Relaxed structures: Cu6SnWSe4S4

Biaxial strain was applied to Cu6SnWSe4S4 in the (010) plane. Positive strain is tensile. Indices refer to the conventional cell of the ordered crystal (Imm2). On the cubic axes of the simpler crystal in which S and Se aren't told apart, (010) is of the type {110}. The atoms and the rest of the lattice relaxed, so that the only stress is the imposed one.

Cu6SnWSe4S4 (Imm2), relaxed in HSE06:
{"group": "Imm2", "cell": {"a": 7.859, "b": 7.903, "c": 11.146}, "sites": [["Cu", "2a", 0, 0, 0.259], ["Cu", "2a", 0, 0, 0.7585], ["Cu", "8e", 0.2462, 0.2544, 0.4921], ["S", "4d", 0, 0.2301, 0.8862], ["S", "4d", 0, 0.2467, 0.3762], ["Se", "4c", 0.2366, 0, 0.6176], ["Se", "4c", 0.2479, 0, 0.1252], ["Sn", "2b", 0, 0.5, 0.2498], ["W", "2a", 0, 0, 0.0037]]}

Cu6SnWSe4S4 (Imm2), +0.8% biaxial strain in the (010) plane, relaxed in HSE06:
{"group": "Imm2", "cell": {"a": 7.85, "b": 7.922, "c": 11.237}, "sites": [["Cu", "2a", 0, 0, 0.2408], ["Cu", "2a", 0, 0, 0.7425], ["Cu", "8e", 0.2467, 0.2538, 0.0087], ["S", "4c", 0.2317, 0, 0.1131], ["S", "4c", 0.246, 0, 0.6232], ["Se", "4d", 0, 0.2367, 0.3803], ["Se", "4d", 0, 0.2457, 0.876], ["Sn", "2b", 0, 0.5, 0.2499], ["W", "2a", 0, 0, 0.9965]]}

Cu6SnWSe4S4 (Imm2), +0.8% biaxial strain in the (010) plane, relaxed in PBEsol:
{"group": "Imm2", "cell": {"a": 7.719, "b": 7.774, "c": 11.041}, "sites": [["Cu", "2a", 0, 0, 0.2566], ["Cu", "2a", 0, 0, 0.7608], ["Cu", "8e", 0.2453, 0.2529, 0.9907], ["S", "4c", 0.2367, 0, 0.8841], ["S", "4c", 0.239, 0, 0.3798], ["Se", "4d", 0, 0.231, 0.6165], ["Se", "4d", 0, 0.2529, 0.1271], ["Sn", "2b", 0, 0.5, 0.7503], ["W", "2a", 0, 0, 0.0044]]}

Cu6SnWSe4S4 (Imm2), +0.8% biaxial strain in the (010) plane, relaxed in r2SCAN:
{"group": "Imm2", "cell": {"a": 7.787, "b": 7.848, "c": 11.131}, "sites": [["Cu", "2a", 0, 0, 0.2397], ["Cu", "2a", 0, 0, 0.7432], ["Cu", "8e", 0.2455, 0.2528, 0.0091], ["S", "4c", 0.235, 0, 0.1151], ["S", "4c", 0.2419, 0, 0.6214], ["Se", "4d", 0, 0.2338, 0.3821], ["Se", "4d", 0, 0.2504, 0.8738], ["Sn", "2b", 0, 0.5, 0.2497], ["W", "2a", 0, 0, 0.996]]}

Cu6SnWSe4S4 (Imm2), +0.8% biaxial strain in the (010) plane, relaxed in r2SCAN+SOC:
{"group": "Imm2", "cell": {"a": 7.786, "b": 7.848, "c": 11.13}, "sites": [["Cu", "2a", 0, 0, 0.2397], ["Cu", "2a", 0, 0, 0.7432], ["Cu", "8e", 0.2455, 0.2528, 0.0092], ["S", "4c", 0.235, 0, 0.1151], ["S", "4c", 0.242, 0, 0.6213], ["Se", "4d", 0, 0.2338, 0.3821], ["Se", "4d", 0, 0.2505, 0.8738], ["Sn", "2b", 0, 0.5, 0.2497], ["W", "2a", 0, 0, 0.996]]}

Cu6SnWSe4S4 (Imm2), +1.6% biaxial strain in the (010) plane, relaxed in HSE06:
{"group": "Imm2", "cell": {"a": 7.799, "b": 7.985, "c": 11.326}, "sites": [["Cu", "2a", 0, 0, 0.24], ["Cu", "2a", 0, 0, 0.7439], ["Cu", "8e", 0.2478, 0.2538, 0.0095], ["S", "4c", 0.2332, 0, 0.1125], ["S", "4c", 0.2453, 0, 0.6228], ["Se", "4d", 0, 0.237, 0.3784], ["Se", "4d", 0, 0.2436, 0.8772], ["Sn", "2b", 0, 0.5, 0.2496], ["W", "2a", 0, 0, 0.9968]]}

Cu6SnWSe4S4 (Imm2), +1.6% biaxial strain in the (010) plane, relaxed in PBEsol:
{"group": "Imm2", "cell": {"a": 7.664, "b": 7.835, "c": 11.129}, "sites": [["Cu", "2a", 0, 0, 0.2384], ["Cu", "2a", 0, 0, 0.7448], ["Cu", "8e", 0.2464, 0.2529, 0.0101], ["S", "4c", 0.2384, 0, 0.1152], ["S", "4c", 0.2384, 0, 0.6196], ["Se", "4d", 0, 0.2308, 0.3816], ["Se", "4d", 0, 0.2507, 0.8741], ["Sn", "2b", 0, 0.5, 0.2496], ["W", "2a", 0, 0, 0.9958]]}

Cu6SnWSe4S4 (Imm2), +1.6% biaxial strain in the (010) plane, relaxed in r2SCAN:
{"group": "Imm2", "cell": {"a": 7.735, "b": 7.91, "c": 11.219}, "sites": [["Cu", "2a", 0, 0, 0.2389], ["Cu", "2a", 0, 0, 0.7447], ["Cu", "8e", 0.2466, 0.2528, 0.0099], ["S", "4c", 0.2365, 0, 0.1144], ["S", "4c", 0.2413, 0, 0.6208], ["Se", "4d", 0, 0.2337, 0.3803], ["Se", "4d", 0, 0.2483, 0.875], ["Sn", "2b", 0, 0.5, 0.2495], ["W", "2a", 0, 0, 0.9962]]}

Cu6SnWSe4S4 (Imm2), +1.6% biaxial strain in the (010) plane, relaxed in r2SCAN+SOC:
{"group": "Imm2", "cell": {"a": 7.734, "b": 7.91, "c": 11.219}, "sites": [["Cu", "2a", 0, 0, 0.2389], ["Cu", "2a", 0, 0, 0.7446], ["Cu", "8e", 0.2466, 0.2528, 0.01], ["S", "4c", 0.2365, 0, 0.1144], ["S", "4c", 0.2413, 0, 0.6208], ["Se", "4d", 0, 0.2337, 0.3802], ["Se", "4d", 0, 0.2484, 0.875], ["Sn", "2b", 0, 0.5, 0.2495], ["W", "2a", 0, 0, 0.9962]]}

Cu6SnWSe4S4 (Imm2), +2.4% biaxial strain in the (010) plane, relaxed in HSE06:
{"group": "Imm2", "cell": {"a": 7.749, "b": 8.048, "c": 11.415}, "sites": [["Cu", "2a", 0, 0, 0.2393], ["Cu", "2a", 0, 0, 0.7451], ["Cu", "8e", 0.2489, 0.2537, 0.0102], ["S", "4c", 0.2347, 0, 0.1119], ["S", "4c", 0.2446, 0, 0.6224], ["Se", "4d", 0, 0.2372, 0.3766], ["Se", "4d", 0, 0.2415, 0.8783], ["Sn", "2b", 0, 0.5, 0.2494], ["W", "2a", 0, 0, 0.9971]]}

Cu6SnWSe4S4 (Imm2), +2.4% biaxial strain in the (010) plane, relaxed in PBEsol:
{"group": "Imm2", "cell": {"a": 7.61, "b": 7.897, "c": 11.216}, "sites": [["Cu", "2a", 0, 0, 0.2376], ["Cu", "2a", 0, 0, 0.7462], ["Cu", "8e", 0.2475, 0.2529, 0.0109], ["S", "4c", 0.2378, 0, 0.6191], ["S", "4c", 0.24, 0, 0.1145], ["Se", "4d", 0, 0.2307, 0.3797], ["Se", "4d", 0, 0.2486, 0.8752], ["Sn", "2b", 0, 0.5, 0.2495], ["W", "2a", 0, 0, 0.996]]}

Cu6SnWSe4S4 (Imm2), +2.4% biaxial strain in the (010) plane, relaxed in r2SCAN:
{"group": "Imm2", "cell": {"a": 7.685, "b": 7.972, "c": 11.308}, "sites": [["Cu", "2a", 0, 0, 0.2381], ["Cu", "2a", 0, 0, 0.746], ["Cu", "8e", 0.2477, 0.2528, 0.0106], ["S", "4c", 0.2381, 0, 0.1138], ["S", "4c", 0.2406, 0, 0.6203], ["Se", "4d", 0, 0.2338, 0.3784], ["Se", "4d", 0, 0.2463, 0.8762], ["Sn", "2b", 0, 0.5, 0.2493], ["W", "2a", 0, 0, 0.9964]]}

Cu6SnWSe4S4 (Imm2), +2.4% biaxial strain in the (010) plane, relaxed in r2SCAN+SOC:
{"group": "Imm2", "cell": {"a": 7.683, "b": 7.972, "c": 11.307}, "sites": [["Cu", "2a", 0, 0, 0.2381], ["Cu", "2a", 0, 0, 0.746], ["Cu", "8e", 0.2477, 0.2528, 0.0107], ["S", "4c", 0.2381, 0, 0.1137], ["S", "4c", 0.2407, 0, 0.6204], ["Se", "4d", 0, 0.2338, 0.3784], ["Se", "4d", 0, 0.2463, 0.8761], ["Sn", "2b", 0, 0.5, 0.2493], ["W", "2a", 0, 0, 0.9964]]}

Cu6SnWSe4S4 (Imm2), +2.4% biaxial strain in the (010) plane, other dimensions held, relaxed in HSE06:
{"group": "Imm2", "cell": {"a": 7.902, "b": 8.048, "c": 11.415}, "sites": [["Cu", "2a", 0, 0, 0.2403], ["Cu", "2a", 0, 0, 0.7434], ["Cu", "8e", 0.2472, 0.2536, 0.0091], ["S", "4c", 0.2302, 0, 0.1117], ["S", "4c", 0.2465, 0, 0.6233], ["Se", "4d", 0, 0.2381, 0.3785], ["Se", "4d", 0, 0.2415, 0.8783], ["Sn", "2b", 0, 0.5, 0.2494], ["W", "2a", 0, 0, 0.9971]]}

Cu6SnWSe4S4 (Imm2), +2.4% biaxial strain in the (010) plane, other dimensions held, relaxed in PBEsol:
{"group": "Imm2", "cell": {"a": 7.777, "b": 7.897, "c": 11.216}, "sites": [["Cu", "2a", 0, 0, 0.2387], ["Cu", "2a", 0, 0, 0.7442], ["Cu", "8e", 0.2458, 0.2526, 0.0096], ["S", "4c", 0.235, 0, 0.1144], ["S", "4c", 0.2391, 0, 0.62], ["Se", "4d", 0, 0.2318, 0.382], ["Se", "4d", 0, 0.2484, 0.8752], ["Sn", "2b", 0, 0.5, 0.2492], ["W", "2a", 0, 0, 0.9963]]}

Cu6SnWSe4S4 (Imm2), +2.4% biaxial strain in the (010) plane, other dimensions held, relaxed in r2SCAN:
{"group": "Imm2", "cell": {"a": 7.842, "b": 7.972, "c": 11.308}, "sites": [["Cu", "2a", 0, 0, 0.2391], ["Cu", "2a", 0, 0, 0.744], ["Cu", "8e", 0.246, 0.2525, 0.0095], ["S", "4c", 0.2333, 0, 0.1136], ["S", "4c", 0.2422, 0, 0.6213], ["Se", "4d", 0, 0.2347, 0.3805], ["Se", "4d", 0, 0.2461, 0.8761], ["Sn", "2b", 0, 0.5, 0.2492], ["W", "2a", 0, 0, 0.9966]]}

Cu6SnWSe4S4 (Imm2), +2.4% biaxial strain in the (010) plane, other dimensions held, relaxed in r2SCAN+SOC:
{"group": "Imm2", "cell": {"a": 7.841, "b": 7.972, "c": 11.307}, "sites": [["Cu", "2a", 0, 0, 0.2391], ["Cu", "2a", 0, 0, 0.744], ["Cu", "8e", 0.246, 0.2525, 0.0095], ["S", "4c", 0.2334, 0, 0.1136], ["S", "4c", 0.2422, 0, 0.6213], ["Se", "4d", 0, 0.2347, 0.3805], ["Se", "4d", 0, 0.2462, 0.8761], ["Sn", "2b", 0, 0.5, 0.2493], ["W", "2a", 0, 0, 0.9965]]}
